Relaxed structures: PdNiSi2

Biaxial strain was applied to PdNiSi2 in the (010) plane. Positive strain is tensile. Indices refer to the conventional cell of the ordered crystal (P21). The atoms and the rest of the lattice relaxed, so that the only stress is the imposed one.

PdNiSi2 (P21), -1% biaxial strain in the (010) plane, relaxed in PBE (VASP):
{"group": "P2_1", "cell": {"a": 4.486, "b": 5.002, "c": 4.654, "beta": 92.38}, "sites": [["Ni", "2a", 0.373, 0.8354, 0.6801], ["Pd", "2a", 0.1113, 0.6414, 0.167], ["Si", "2a", 0.1327, 0.157, 0.3492], ["Si", "2a", 0.4069, 0.3662, 0.8127]]}

PdNiSi2 (P21), -0.5% biaxial strain in the (010) plane, relaxed in PBE (VASP):
{"group": "P2_1", "cell": {"a": 4.509, "b": 4.96, "c": 4.677, "beta": 92.38}, "sites": [["Ni", "2a", 0.3739, 0.8365, 0.6803], ["Pd", "2a", 0.1114, 0.6424, 0.1674], ["Si", "2a", 0.1315, 0.1564, 0.349], ["Si", "2a", 0.4065, 0.3647, 0.8135]]}

PdNiSi2 (P21), +0.5% biaxial strain in the (010) plane, relaxed in PBE (VASP):
{"group": "P2_1", "cell": {"a": 4.554, "b": 4.877, "c": 4.724, "beta": 92.38}, "sites": [["Ni", "2a", 0.3762, 0.8389, 0.6798], ["Pd", "2a", 0.1111, 0.6438, 0.167], ["Si", "2a", 0.1286, 0.1553, 0.3496], ["Si", "2a", 0.4064, 0.3619, 0.8154]]}

PdNiSi2 (P21), +1% biaxial strain in the (010) plane, relaxed in PBE (VASP):
{"group": "P2_1", "cell": {"a": 4.577, "b": 4.837, "c": 4.748, "beta": 92.38}, "sites": [["Ni", "2a", 0.3777, 0.8401, 0.6788], ["Pd", "2a", 0.1108, 0.6441, 0.1661], ["Si", "2a", 0.1267, 0.155, 0.3505], ["Si", "2a", 0.4067, 0.3608, 0.8165]]}

PdNiSi2 (P21), +1% biaxial strain in the (010) plane, other dimensions held, relaxed in PBE (VASP):
{"group": "P2_1", "cell": {"a": 4.577, "b": 4.917, "c": 4.748, "beta": 92.38}, "sites": [["Ni", "2a", 0.3753, 0.8376, 0.6792], ["Pd", "2a", 0.1115, 0.6437, 0.1667], ["Si", "2a", 0.129, 0.1565, 0.3503], ["Si", "2a", 0.4071, 0.3621, 0.8156]]}
